Relaxed structures: Ni2Sn2Sb

In Ni2Sn2Sb, one Sb atom in 6 was replaced by As or Bi. All runs used one cell of 30 atoms, in which the atoms and the lattice relaxed.

Ni2Sn2Sb (P-1), relaxed in PBEsol:
{"group": "P-1", "cell": {"a": 3.98, "b": 5.139, "c": 9.09, "alpha": 84.26, "beta": 89.89, "gamma": 89.95}, "sites": [["Ni", "2i", 0.2496, 0.2716, 0.8372], ["Ni", "2i", 0.2502, 0.1437, 0.533], ["Sb", "2i", 0.25, 0.9557, 0.2763], ["Sn", "2i", 0.2497, 0.6109, 0.6127], ["Sn", "2i", 0.2504, 0.7341, 0.9591]]}

Ni2Sn2Sb (P-1), relaxed in r2SCAN:
{"group": "P-1", "cell": {"a": 4.004, "b": 5.185, "c": 9.113, "alpha": 84.33, "beta": 89.91, "gamma": 89.94}, "sites": [["Ni", "2i", 0.2497, 0.2712, 0.8361], ["Ni", "2i", 0.2501, 0.1457, 0.5314], ["Sb", "2i", 0.2499, 0.9574, 0.2762], ["Sn", "2i", 0.2498, 0.6101, 0.6115], ["Sn", "2i", 0.2503, 0.7308, 0.9593]]}

Ni2Sn2Sb (P-1), relaxed in HSE06:
{"group": "P-1", "cell": {"a": 3.976, "b": 5.189, "c": 9.082, "alpha": 84.24, "beta": 89.87, "gamma": 89.92}, "sites": [["Ni", "2i", 0.2492, 0.2699, 0.8366], ["Ni", "2i", 0.2501, 0.1498, 0.5303], ["Sb", "2i", 0.2502, 0.9558, 0.2783], ["Sn", "2i", 0.2497, 0.6099, 0.6136], ["Sn", "2i", 0.2505, 0.7349, 0.9586]]}

Ni2Sn2Sb (P-1), relaxed in HISS:
{"group": "P-1", "cell": {"a": 3.952, "b": 5.157, "c": 9.032, "alpha": 84.21, "beta": 89.91, "gamma": 89.9}, "sites": [["Ni", "2i", 0.2494, 0.2702, 0.8364], ["Ni", "2i", 0.2499, 0.1501, 0.5308], ["Sb", "2i", 0.2501, 0.9564, 0.2784], ["Sn", "2i", 0.25, 0.6104, 0.6132], ["Sn", "2i", 0.2502, 0.7349, 0.9582]]}

As substituting for Sb in Ni2Sn2Sb (P-1), 1 in 6, relaxed in PBEsol:
30
Lattice="-5.153 3.9525 -0.0079 5.1488 7.8994 0.0131 0.8681 -3.9549 -8.9872" pbc="T T T"
Sn -0.512 -0.976 -8.645
Sn -0.529 2.93 -8.621
Sn 4.612 2.962 -8.613
Ni 2.123 -0.993 -7.528
Ni 2.142 2.95 -7.522
Ni 2.132 6.922 -7.529
Sb -4.31 0.986 -6.52
Sb 0.851 0.995 -6.485
Sb 0.857 4.923 -6.485
Sn 3.67 2.93 -5.482
Sn -1.488 2.977 -5.502
Sn 3.669 6.925 -5.495
Ni 1.188 -0.974 -4.788
Ni 1.199 6.899 -4.782
Ni 1.194 2.954 -4.702
Ni -0.359 1.031 -4.154
Ni 4.8 4.933 -4.199
Ni -0.342 4.894 -4.136
Sn -2.833 1.005 -3.479
Sn -2.828 4.936 -3.444
Sn 2.33 4.919 -3.449
As 0 2.961 -2.551
Sb 0.01 6.913 -2.473
Sb 5.123 6.917 -2.471
Ni -1.195 1.105 -1.531
Ni -1.177 4.833 -1.517
Ni -1.271 8.88 -1.45
Sn 1.388 4.898 -0.39
Sn -3.761 4.966 -0.413
Sn 1.428 8.901 -0.368

As substituting for Sb in Ni2Sn2Sb (P-1), 1 in 6, relaxed in r2SCAN:
30
Lattice="-5.2053 3.9765 -0.0162 5.1991 7.9448 0.0141 0.8672 -3.9727 -9.005" pbc="T T T"
Sn -0.533 -0.974 -8.664
Sn -0.571 2.959 -8.648
Sn 4.633 2.975 -8.624
Ni 2.123 -0.995 -7.544
Ni 2.155 2.972 -7.525
Ni 2.144 6.962 -7.54
Sb -4.366 0.993 -6.539
Sb 0.843 1.007 -6.497
Sb 0.849 4.954 -6.502
Sn -1.523 2.997 -5.517
Sn 3.695 2.952 -5.478
Sn 3.695 6.964 -5.499
Ni 1.203 -0.974 -4.78
Ni 1.217 6.942 -4.781
Ni 1.211 2.972 -4.683
Ni -0.385 1.039 -4.191
Ni -0.361 4.926 -4.174
Ni 4.837 4.964 -4.22
Sn -2.862 1.016 -3.501
Sn -2.851 4.965 -3.464
Sn 2.357 4.956 -3.466
As -0.005 2.979 -2.574
Sb 0.014 6.957 -2.482
Sb 5.178 6.962 -2.473
Ni -1.202 1.119 -1.547
Ni -1.179 4.86 -1.531
Ni -1.289 8.936 -1.469
Sn 1.409 4.935 -0.39
Sn -3.785 4.983 -0.416
Sn 1.47 8.95 -0.371

As substituting for Sb in Ni2Sn2Sb (P-1), 1 in 6, relaxed in HSE06:
30
Lattice="-5.2128 3.9444 -0.0115 5.2066 7.8808 0.011 0.8757 -3.9418 -8.9743" pbc="T T T"
Sn -0.523 -0.963 -8.628
Sn -0.54 2.923 -8.611
Sn 4.663 2.959 -8.597
Ni 2.136 -0.987 -7.518
Ni 2.156 2.947 -7.503
Ni 2.139 6.911 -7.519
Sb -4.365 0.99 -6.492
Sb 0.858 0.993 -6.46
Sb 0.858 4.917 -6.46
Sn 3.706 2.924 -5.482
Sn -1.516 2.971 -5.509
Sn 3.703 6.913 -5.502
Ni -3.978 2.977 -4.761
Ni 1.244 6.889 -4.752
Ni 1.24 2.945 -4.667
Ni -0.398 1.031 -4.189
Ni -0.372 4.882 -4.168
Ni 4.822 4.924 -4.221
Sn -2.857 1.008 -3.462
Sn -2.846 4.925 -3.425
Sn 2.361 4.911 -3.437
As 0.008 2.949 -2.579
Sb 0.009 6.901 -2.493
Sb 5.18 6.903 -2.491
Ni -1.199 1.104 -1.529
Ni -1.164 4.819 -1.52
Ni -1.282 8.863 -1.457
Sn 1.397 4.888 -0.397
Sn -3.832 4.958 -0.417
Sn 1.434 8.877 -0.374

As substituting for Sb in Ni2Sn2Sb (P-1), 1 in 6, relaxed in HISS:
30
Lattice="-5.1776 3.9294 -0.012 5.1711 7.8504 0.0083 0.8708 -3.9243 -8.9144" pbc="T T T"
Sn -0.519 -0.955 -8.571
Sn -0.539 2.916 -8.553
Sn 4.63 2.945 -8.538
Ni 2.12 -0.983 -7.466
Ni 2.126 6.885 -7.467
Ni 2.141 2.939 -7.449
Sb -4.341 0.987 -6.448
Sb 0.848 0.99 -6.422
Sb 0.847 4.901 -6.421
Sn -1.501 2.959 -5.468
Sn 3.683 6.887 -5.464
Sn 3.686 2.914 -5.442
Ni 1.234 2.936 -4.65
Ni -3.948 2.966 -4.735
Ni 1.239 6.864 -4.726
Ni -0.393 1.027 -4.159
Ni 4.789 4.906 -4.187
Ni -0.371 4.865 -4.14
Sn -2.838 1.006 -3.443
Sn -2.832 4.911 -3.411
Sn 2.341 4.892 -3.421
As 0.017 2.941 -2.564
Sb 0.014 6.874 -2.477
Sb 5.15 6.877 -2.475
Ni -1.191 1.098 -1.518
Ni -1.168 4.807 -1.511
Ni -1.273 8.829 -1.455
Sn -3.804 4.938 -0.416
Sn 1.386 4.868 -0.4
Sn 1.432 8.841 -0.375

Bi substituting for Sb in Ni2Sn2Sb (P-1), 1 in 6, relaxed in PBEsol:
30
Lattice="-5.1318 3.999 0.0254 5.1278 7.9926 -0.0181 0.9214 -4.0031 -9.0909" pbc="T T T"
Sn -0.5 -1.021 -8.692
Sn -0.498 3.014 -8.705
Sn 4.649 2.978 -8.722
Ni 2.169 -1.003 -7.612
Ni 2.142 2.999 -7.615
Ni 2.16 6.984 -7.603
Sb 0.898 0.982 -6.592
Sb 0.892 5.001 -6.589
Sb -4.225 0.999 -6.542
Sn -1.422 2.987 -5.552
Sn 3.701 3.016 -5.596
Sn 3.701 6.979 -5.575
Ni 1.233 2.995 -4.908
Ni -3.892 2.981 -4.818
Ni 1.233 7.004 -4.844
Ni -0.288 0.967 -4.286
Ni -0.306 5.025 -4.296
Ni 4.828 4.994 -4.25
Sn -2.756 0.99 -3.502
Sn -2.768 5 -3.529
Sn 2.351 4.996 -3.545
Bi 0.046 3.001 -2.454
Sb 0.018 6.986 -2.518
Sb 5.168 6.998 -2.532
Ni -1.237 8.995 -1.479
Ni -1.287 0.925 -1.423
Ni -1.306 5.068 -1.437
Sn 1.41 5.041 -0.351
Sn 1.376 8.984 -0.373
Sn -3.73 4.963 -0.312

Bi substituting for Sb in Ni2Sn2Sb (P-1), 1 in 6, relaxed in r2SCAN:
30
Lattice="-5.1832 4.0241 0.0188 5.1778 8.041 -0.014 0.9206 -4.0258 -9.1109" pbc="T T T"
Sn -0.54 -1.03 -8.711
Sn -0.526 3.031 -8.728
Sn 4.671 3.003 -8.74
Ni 2.186 -1.009 -7.612
Ni 2.153 3.017 -7.625
Ni 2.163 7.029 -7.612
Sb -4.286 1.01 -6.561
Sb 0.893 0.987 -6.609
Sb 0.885 5.03 -6.606
Sn -1.445 3.007 -5.552
Sn 3.725 3.032 -5.597
Sn 3.722 7.024 -5.577
Ni 1.251 3.014 -4.905
Ni -3.926 3.001 -4.82
Ni 1.246 7.051 -4.842
Ni -0.304 0.972 -4.312
Ni 4.856 5.026 -4.275
Ni -0.322 5.058 -4.32
Sn -2.795 5.033 -3.554
Sn 2.374 5.028 -3.564
Sn -2.782 0.999 -3.526
Bi 0.051 3.019 -2.453
Sb 0.023 7.032 -2.528
Sb 5.223 7.042 -2.536
Ni -1.318 5.104 -1.458
Ni -1.248 9.052 -1.496
Ni -1.307 0.928 -1.438
Sn 1.398 9.037 -0.375
Sn -3.744 4.994 -0.315
Sn 1.451 5.071 -0.348

Bi substituting for Sb in Ni2Sn2Sb (P-1), 1 in 6, relaxed in HSE06:
30
Lattice="-5.1883 3.9936 0.022 5.1815 7.9784 -0.0131 0.9252 -3.998 -9.0858" pbc="T T T"
Sn -0.514 -1.024 -8.677
Sn -0.502 3.011 -8.692
Sn 4.701 2.969 -8.707
Ni 2.186 -1.002 -7.599
Ni 2.152 2.993 -7.609
Ni 2.163 6.974 -7.591
Sb 0.903 0.979 -6.567
Sb 0.898 4.987 -6.566
Sb -4.277 1.004 -6.522
Sn -1.445 2.983 -5.556
Sn 3.73 3.01 -5.6
Sn 3.727 6.966 -5.577
Ni 1.272 2.989 -4.876
Ni -3.909 2.978 -4.793
Ni 1.268 6.993 -4.818
Ni -0.325 0.962 -4.304
Ni -0.345 5.019 -4.316
Ni 4.844 4.985 -4.271
Sn -2.787 0.988 -3.497
Sn -2.801 4.993 -3.523
Sn 2.377 4.986 -3.531
Bi 0.039 2.997 -2.463
Sb 0.018 6.971 -2.537
Sb 5.219 6.987 -2.545
Ni -1.237 8.978 -1.485
Ni -1.304 0.916 -1.431
Ni -1.321 5.067 -1.447
Sn 1.429 5.033 -0.352
Sn 1.385 8.97 -0.379
Sn -3.766 4.952 -0.321

Bi substituting for Sb in Ni2Sn2Sb (P-1), 1 in 6, relaxed in HISS:
30
Lattice="-5.1579 3.9769 0.0189 5.1518 7.9459 -0.012 0.9155 -3.98 -9.0216" pbc="T T T"
Sn -0.513 -1.023 -8.612
Sn -0.51 3.001 -8.63
Sn 4.667 2.959 -8.644
Ni 2.136 2.984 -7.553
Ni 2.158 -0.997 -7.54
Ni 2.152 6.945 -7.536
Sb -4.257 0.995 -6.479
Sb 0.889 0.981 -6.519
Sb 0.886 4.968 -6.522
Sn 3.708 2.998 -5.557
Sn -1.438 2.973 -5.517
Sn 3.708 6.937 -5.533
Ni -3.89 2.967 -4.77
Ni 1.265 2.979 -4.844
Ni 1.262 6.964 -4.788
Ni -0.329 0.959 -4.268
Ni -0.347 4.999 -4.282
Ni 4.814 4.964 -4.238
Sn -2.777 0.986 -3.479
Sn -2.789 4.973 -3.503
Sn 2.361 4.967 -3.509
Sb 0.022 6.945 -2.522
Sb 5.193 6.956 -2.525
Bi 0.042 2.985 -2.443
Ni -1.232 8.941 -1.478
Ni -1.295 0.91 -1.428
Ni -1.308 5.05 -1.443
Sn 1.38 8.933 -0.381
Sn -3.735 4.928 -0.323
Sn 1.422 5.014 -0.35
